YInGa2O6 (P-3m1)

This crystal was modelled from ScInGa2O6 (P-3m1; itself made from InGaO3 by substitution) by replacing Sc by Y.

The geometry is from PBEsol (VASP, 520 eV cutoff) under symmetry constraints. Single-point runs followed with the hybrid PBE0 (VASP). Values from the machine-learned potential SevenNet-l3i5+D3(BJ) follow a separate relaxation.

Computing times, on virtual CPUs of a shared server
Method | k-points | One run
PBEsol (VASP) | 9×9×2 | 4 min on 1 CPU
MS2 (VASP) | 9×9×2 | 20 min on 1 CPU
PBE0 (VASP) | 5×5×1 | 21 min on 2 CPUs
SevenNet-l3i5+D3(BJ) | n/a | under 1 s on 1 CPU
One run is the wall time to compute the 10-atom cell from scratch, at fixed geometry with those k-points, plus any analysis of its bands, orbitals and charges, which differs between methods.

The PBE0 k-mesh misses a band edge, which was reached by a step of 0.09 eV along the PBEsol bands.

data_YInGa2O6
_symmetry_space_group_name_H-M 'P-3m1'
_symmetry_Int_Tables_number 164
_cell_length_a 3.415
_cell_length_b 3.415
_cell_length_c 11.814
_cell_angle_alpha 90
_cell_angle_beta 90
_cell_angle_gamma 120
loop_
_atom_site_label
_atom_site_fract_x
_atom_site_fract_y
_atom_site_fract_z
O1 0.3333 0.6667 0.415
O2 0.3333 0.6667 0.0891
O3 0 0 0.2491
Y1 0 0 0
Ga1 0.3333 0.6667 0.2511
In1 0 0 0.5

Y has 6 O at 2.23 Å; In has 6 O at 2.21 Å; Ga has 5 O at 1.91 to 1.97 Å.

Property | Method and value
Band gap (eV) | PBEsol gives 1.89, PBE0 gives 4.29
Formation energy (eV/atom) | PBEsol gives −2.319, SevenNet-l3i5+D3(BJ) gives −2.276
Volume per atom (Å³) | PBEsol gives 11.93, SevenNet-l3i5+D3(BJ) gives 12.18
Bulk modulus (GPa) | SevenNet-l3i5+D3(BJ) gives 166
Harmonic-mean electron mass (m_e) | PBEsol gives 0.292
Harmonic-mean hole mass (m_e) | PBEsol gives 1.96

In PBEsol the gap is indirect; the valence edge is mainly O p; the conduction edge is mainly O s, Ga s and In s.

At 0 K, SevenNet-l3i5+D3(BJ) finds it unstable, with imaginary vibration in a supercell of 40 atoms (down to 62i cm⁻¹).